Tetragonal ZrGaAl2 from first principles

The starting structure is a calculated one from the Alexandria database (agm002195202).

r2SCAN: meta-GGA DFT (our DFT code), gave the structure
HSE06: hybrid DFT (our DFT code), relaxed for itself

Computing times, on virtual CPUs of a shared AMD EPYC server
Method | k-points | One run
r2SCAN (our DFT code) | 9×9×9 | 21 s on 1 CPU
r2SCAN-L (VASP) | 9×9×9 | not given
SCAN (VASP) | 9×9×9 | not given
HSE06 (our DFT code) | 7×7×7 | 28 s on 2 CPUs
One run is the wall time to compute the 4-atom cell from scratch, at fixed geometry with those k-points, plus any analysis of its bands, orbitals and charges, which differs between methods.

The plasma energy is the unscreened one, from the bands' slopes on the Fermi surface, which was sampled on a fine grid of its own, and not on the k-mesh. It is not the plasmon's energy, which is shifted by transitions between bands. Among metals that have been measured, Drude fits to optical data mostly come within 10% of such values for simple and noble metals. They are up to about 40% lower for transition metals and their compounds, and lower still for strongly correlated ones. The mean over directions is a root mean square. The resistivity is only the part that phonons cause in a perfect, ordered crystal, by the Boltzmann equation with harmonic phonons and no thermal expansion. In tests, half of 74 compounds measured 1.1 to 2 times r2SCAN's value, or 1.2 to 2.1 times PBEsol's, in part from their defects. A quarter measured more, carbides often several times as much, and a few about a third less than was computed. The mean over directions is the inverse of the mean conductivity, and is near a polycrystal's value. HSE06 tends to make a metal's bands too wide and its moments too large, so a GGA is often nearer to measurement.

Formation energy (eV/atom): r2SCAN gives −0.531, HSE06 gives −0.558
Volume per atom (Å³): r2SCAN gives 17.45, HSE06 gives 17.49
Resistivity from phonons at 300 K (mean over directions), in μΩ cm: r2SCAN gives 11.8
Drude plasma energy (mean over directions), in eV: r2SCAN gives 4.93

It has no band gap in r2SCAN. It has none in HSE06 either.

At 0 K, r2SCAN finds no imaginary vibration in a supercell of 256 atoms.

The crystal is tetragonal (I4/mmm). Its primitive cell in JSON:
{"lattice_angstrom": [[-3.9111, 0.0, 0.0], [0.0, 3.9111, 0.0], [1.9556, -1.9556, -4.5641]], "species": ["Al", "Al", "Ga", "Zr"], "fractional": [[0.75, 0.25, 0.5], [0.25, 0.75, 0.5], [0.5, 0.5, 0.0], [0.0, 0.0, 0.0]]}